Relaxed structures: HfZrSiGeO8

One point defect at a time was put into HfZrSiGeO8: O vacancy (next to 1 Si); O vacancy (next to 1 Ge). The perfect cell has 36 atoms. Its lattice was held, and the atoms relaxed.

A neutral O vacancy (next to 1 Si) in HfZrSiGeO8 (I-4m2), 36-atom cell, relaxed in PBEsol (VASP):
35
Lattice="0 6.6387 0 6.6387 0 0 -3.3193 -3.3193 -9.1649" pbc="T T T"
O -1.257 3.301 -8.842
O 1.257 3.301 -8.842
O -1.206 -0.027 -8.062
O 1.206 -0.027 -8.062
Zr 3.319 0.013 -7.64
Ge 0 3.317 -7.634
O 3.319 -2.089 -7.215
O 3.319 2.129 -7.228
O 0 -2.062 -6.435
O 0 2.064 -6.433
Hf 0 0.004 -6.153
Si 3.319 3.336 -6.121
O -2.057 0.061 -5.758
O 2.057 0.061 -5.758
O 2.113 3.328 -5.007
O 4.526 3.328 -5.007
Ge 3.319 0.102 -4.554
Zr 0 3.317 -4.58
O 0 -1.217 -4.153
O 0 1.221 -4.147
O 3.319 -1.209 -3.394
O 3.319 1.307 -3.26
Si 0 0 -3.056
Hf 3.319 3.387 -3.096
O 1.269 3.315 -2.725
O 5.37 3.315 -2.725
O 1.215 0 -1.943
O 5.424 0 -1.943
Zr 3.319 -0.069 -1.496
Ge 0 3.324 -1.529
O 3.319 4.43 -1.137
O 0 2.055 -0.34
O 0 4.588 -0.335
Si 3.319 3.088 -0.081
Hf 0 0.004 -0.004

A neutral O vacancy (next to 1 Ge) in HfZrSiGeO8 (I-4m2), 36-atom cell, relaxed in PBEsol (VASP):
35
Lattice="0 6.6387 0 6.6387 0 0 -3.3193 -3.3193 -9.1649" pbc="T T T"
Si -0.011 0 -9.159
Hf -3.156 3.319 -9.107
O -1.174 3.319 -8.83
O -1.233 0 -8.071
O 1.207 0 -8.065
Ge 0.401 3.319 -7.758
Zr 3.307 0 -7.64
O 3.329 -2.116 -7.225
O 3.329 2.116 -7.225
O 0.019 -2.066 -6.472
O 0.019 2.066 -6.472
Hf -0.027 0 -6.118
Si 3.329 3.319 -6.106
O -2.088 0 -5.79
O 2.033 0 -5.783
O 2.112 3.319 -5.01
O 4.52 3.319 -4.992
Ge 3.292 0 -4.59
Zr -0.012 3.319 -4.649
O -0.082 -1.213 -4.129
O -0.082 1.213 -4.129
O 3.29 1.257 -3.383
O 3.29 5.381 -3.383
Hf 3.317 3.319 -3.06
Si -0.096 0 -3.02
O 1.263 3.319 -2.719
O 5.358 3.319 -2.718
O 1.165 0 -1.953
O 5.377 0 -1.827
Zr 3.247 0 -1.55
Ge -0.012 3.319 -1.535
O 3.331 2.095 -1.09
O 3.331 4.544 -1.09
O -0.022 2.048 -0.325
O -0.022 4.591 -0.325
